Crystal record: VWO4 (Pmc21)

This crystal was derived from VO2 (Pnma) by replacing 50% of the V by Nb in an ordered pattern, then replacing Nb by Ti, then replacing Ti by W.

How was it computed?
Structure relaxed by r2SCAN in our DFT code. Also run on that structure: the hybrid HSE06 (our DFT code). Relaxed separately: PBEsol (our DFT code).

Computing times, on virtual CPUs of a shared AMD EPYC server
Method | k-points | One run
r2SCAN (our DFT code) | 3×10×6 | 2.5 min on 1 CPU
r2SCAN (VASP) | 3×10×6 | not given
PBEsol (our DFT code) | 3×10×6 | 81 s on 1 CPU
r2SCAN-L (VASP) | 3×10×6 | not given
r2SCAN+rVV10 (our DFT code) | 3×10×6 | 87 s on 1 CPU
HSE06 (our DFT code) | 3×10×6 | 94 s on 8 CPUs
One run is the wall time to compute the 12-atom cell from scratch, at fixed geometry with those k-points, plus any analysis of its bands, orbitals and charges, which differs between methods.

r2SCAN tends to overstate a metal's moments. HSE06 tends to make a metal's bands too wide and its moments too large, so a GGA is often nearer to measurement. The density of states is a broadened average over interpolated bands, and can be 20% or more from the value at the Fermi level itself. Bulk VWO4 was computed with parallel spins. At its relaxed geometry under PBEsol, the lower of two antiparallel starts ends within 15 meV per magnetic atom, so the true order is left open.

Where are the atoms?
The crystal is orthorhombic (Pmc21). Its primitive cell in fractional coordinates:
a, b, c = 9.635, 2.879, 5.009 Å; α, β, γ = 90°, 90°, 90°
O 0.2609 0.25 0.37
O 0.731 0.75 0.6321
O 0.231 0.75 0.8679
O 0.7609 0.25 0.13
O 0.4839 0.25 0.6952
O 0.5152 0.75 0.2757
O 0.0152 0.75 0.2243
O 0.9839 0.25 0.8048
W 0.1403 0.25 0.0832
W 0.6403 0.25 0.4168
V 0.8687 0.75 0.928
V 0.3687 0.75 0.572

What does the calculation predict?
Method | Formation energy (eV/atom) | Spin moment per atom (μB) | Volume per atom (Å³) | Density of states within 0.4 eV of E_F (states/eV per atom)
r2SCAN | −2.302 | 0.34 | 11.58 | 0.26
HSE06 | n/a | 0.33 | n/a | 0.10
PBEsol | −2.119 | 0.31 | 11.32 | 0.47

It has no band gap in r2SCAN, and the states at the Fermi level are mainly W d and V d. It has none in HSE06 either. The machine-learned potential CHGNet 0.3.0 has no result, as it relaxes the crystal to another structure. PBEsol+DMFT in the program w2dynamics has no result, as its moments came out too far above those with which the cell was relaxed.